Relaxed structures: Au4AgIn2Sn

A uniaxial stress strained Au4AgIn2Sn along [100]. Positive strain is tensile. Indices refer to the conventional cell of the ordered crystal (Pmm2). The atoms and the rest of the lattice relaxed, so that the only stress is the imposed one.

Au4AgIn2Sn (Pmm2), unstable to distortion according to a learned potential, relaxed in r2SCAN (VASP):
{"group": "Pmm2", "cell": {"a": 3.605, "b": 4.317, "c": 10.656}, "sites": [["Ag", "1b", 0, 0.5, 0.8572], ["Au", "1a", 0, 0, 0.4049], ["Au", "1b", 0, 0.5, 0.5906], ["Au", "1c", 0.5, 0, 0.9136], ["Au", "1d", 0.5, 0.5, 0.0872], ["In", "1a", 0, 0, 0.1366], ["In", "1c", 0.5, 0, 0.6594], ["Sn", "1d", 0.5, 0.5, 0.3506]]}

Au4AgIn2Sn (Pmm2), -0.75% uniaxial strain along [100], relaxed in r2SCAN (VASP):
{"group": "Pmm2", "cell": {"a": 3.579, "b": 4.333, "c": 10.668}, "sites": [["Ag", "1b", 0, 0.5, 0.8569], ["Au", "1a", 0, 0, 0.4055], ["Au", "1b", 0, 0.5, 0.5905], ["Au", "1c", 0.5, 0, 0.9135], ["Au", "1d", 0.5, 0.5, 0.0868], ["In", "1a", 0, 0, 0.137], ["In", "1c", 0.5, 0, 0.6594], ["Sn", "1d", 0.5, 0.5, 0.3504]]}

Au4AgIn2Sn (Pmm2), -0.75% uniaxial strain along [100], relaxed in PBEsol (VASP):
{"group": "Pmm2", "cell": {"a": 3.425, "b": 4.388, "c": 10.581}, "sites": [["Ag", "1b", 0, 0.5, 0.8542], ["Au", "1a", 0, 0, 0.4126], ["Au", "1b", 0, 0.5, 0.5887], ["Au", "1c", 0.5, 0, 0.9138], ["Au", "1d", 0.5, 0.5, 0.0816], ["In", "1a", 0, 0, 0.1417], ["In", "1c", 0.5, 0, 0.6594], ["Sn", "1d", 0.5, 0.5, 0.3481]]}

Au4AgIn2Sn (Pmm2), -1.5% uniaxial strain along [100], relaxed in r2SCAN (VASP):
{"group": "Pmm2", "cell": {"a": 3.552, "b": 4.35, "c": 10.68}, "sites": [["Ag", "1b", 0, 0.5, 0.8567], ["Au", "1a", 0, 0, 0.4062], ["Au", "1b", 0, 0.5, 0.5904], ["Au", "1c", 0.5, 0, 0.9133], ["Au", "1d", 0.5, 0.5, 0.0864], ["In", "1a", 0, 0, 0.1375], ["In", "1c", 0.5, 0, 0.6594], ["Sn", "1d", 0.5, 0.5, 0.3502]]}

Au4AgIn2Sn (Pmm2), -1.5% uniaxial strain along [100], relaxed in PBEsol (VASP):
{"group": "Pmm2", "cell": {"a": 3.399, "b": 4.399, "c": 10.605}, "sites": [["Ag", "1b", 0, 0.5, 0.8536], ["Au", "1a", 0, 0, 0.4133], ["Au", "1b", 0, 0.5, 0.5885], ["Au", "1c", 0.5, 0, 0.9139], ["Au", "1d", 0.5, 0.5, 0.0811], ["In", "1a", 0, 0, 0.1422], ["In", "1c", 0.5, 0, 0.6599], ["Sn", "1d", 0.5, 0.5, 0.3476]]}

Au4AgIn2Sn (Pmm2), -2.25% uniaxial strain along [100], relaxed in r2SCAN (VASP):
{"group": "Pmm2", "cell": {"a": 3.525, "b": 4.369, "c": 10.69}, "sites": [["Ag", "1b", 0, 0.5, 0.8564], ["Au", "1a", 0, 0, 0.4069], ["Au", "1b", 0, 0.5, 0.5903], ["Au", "1c", 0.5, 0, 0.9132], ["Au", "1d", 0.5, 0.5, 0.0859], ["In", "1a", 0, 0, 0.1381], ["In", "1c", 0.5, 0, 0.6593], ["Sn", "1d", 0.5, 0.5, 0.35]]}

Au4AgIn2Sn (Pmm2), -2.25% uniaxial strain along [100], relaxed in PBEsol (VASP):
{"group": "Pmm2", "cell": {"a": 3.373, "b": 4.411, "c": 10.629}, "sites": [["Ag", "1b", 0, 0.5, 0.8531], ["Au", "1a", 0, 0, 0.414], ["Au", "1b", 0, 0.5, 0.5884], ["Au", "1c", 0.5, 0, 0.9139], ["Au", "1d", 0.5, 0.5, 0.0805], ["In", "1a", 0, 0, 0.1426], ["In", "1c", 0.5, 0, 0.6604], ["Sn", "1d", 0.5, 0.5, 0.3471]]}

Au4AgIn2Sn (Pmm2), -2.25% uniaxial strain along [100], other dimensions held, relaxed in r2SCAN (VASP):
{"group": "Pmm2", "cell": {"a": 3.525, "b": 4.317, "c": 10.655}, "sites": [["Ag", "1b", 0, 0.5, 0.856], ["Au", "1a", 0, 0, 0.4068], ["Au", "1b", 0, 0.5, 0.5903], ["Au", "1c", 0.5, 0, 0.913], ["Au", "1d", 0.5, 0.5, 0.0862], ["In", "1a", 0, 0, 0.1385], ["In", "1c", 0.5, 0, 0.6595], ["Sn", "1d", 0.5, 0.5, 0.3496]]}

Au4AgIn2Sn (Pmm2), -2.25% uniaxial strain along [100], other dimensions held, relaxed in PBEsol (VASP):
{"group": "Pmm2", "cell": {"a": 3.373, "b": 4.373, "c": 10.56}, "sites": [["Ag", "1b", 0, 0.5, 0.853], ["Au", "1a", 0, 0, 0.4135], ["Au", "1b", 0, 0.5, 0.5885], ["Au", "1c", 0.5, 0, 0.9139], ["Au", "1d", 0.5, 0.5, 0.0811], ["In", "1a", 0, 0, 0.1428], ["In", "1c", 0.5, 0, 0.6601], ["Sn", "1d", 0.5, 0.5, 0.3471]]}
